Relaxed structures: HfPtGe

The crystal structure of HfPtGe was changed from F-43m to P63mc, Pnma or P-62m. The composition was held, and the atoms and the lattice relaxed within each structure's symmetry.

HfPtGe (F-43m), relaxed in rev-vdW-DF2 (CP2K):
{"group": "F-43m", "cell": {"a": 6.168}, "sites": [["Ge", "4b", 0, 0, 0.5], ["Hf", "4a", 0, 0, 0], ["Pt", "4c", 0.25, 0.25, 0.25]]}

HfPtGe (P63mc), relaxed in rev-vdW-DF2 (CP2K):
{"group": "P6_3mc", "cell": {"a": 4.307, "c": 6.675}, "sites": [["Ge", "2b", "1/3", "2/3", 0.7713], ["Hf", "2a", 0, 0, 0.4986], ["Pt", "2b", "1/3", "2/3", 0.1693]]}

HfPtGe (Pnma), relaxed in rev-vdW-DF2 (CP2K):
{"group": "Pnma", "cell": {"a": 6.636, "b": 3.994, "c": 7.707}, "sites": [["Ge", "4c", 0.2474, 0.25, 0.1199], ["Hf", "4c", 0.0294, 0.25, 0.8151], ["Pt", "4c", 0.1436, 0.25, 0.435]]}

HfPtGe (P-62m), relaxed in rev-vdW-DF2 (CP2K):
{"group": "P-62m", "cell": {"a": 6.764, "c": 3.894}, "sites": [["Ge", "1a", 0, 0, 0], ["Ge", "2d", "1/3", "2/3", 0.5], ["Hf", "3f", 0, 0.4126, 0], ["Pt", "3g", 0, 0.7366, 0.5]]}
